Relaxed structures: ZrPtSi

Films of ZrPtSi with (110) faces were cut to different thicknesses. Each has the bulk's composition, and bare surfaces. Indices refer to the conventional cell of the ordered crystal (F-43m). The in-plane lattice was held at the bulk's, and all atoms relaxed.

The (110) surface of ZrPtSi (F-43m), 4.3 Å film, relaxed in PBEsol (Quantum ESPRESSO):
6
Lattice="6.0662 0 0 0 4.2894 0 0 0 15.1467" pbc="T T F"
Zr 6.034 2.145 6.427
Pt 4.478 0 6.67
Si 3.137 2.145 6.702
Si 0.104 0 8.445
Pt 1.445 2.145 8.476
Zr 3.001 0 8.719
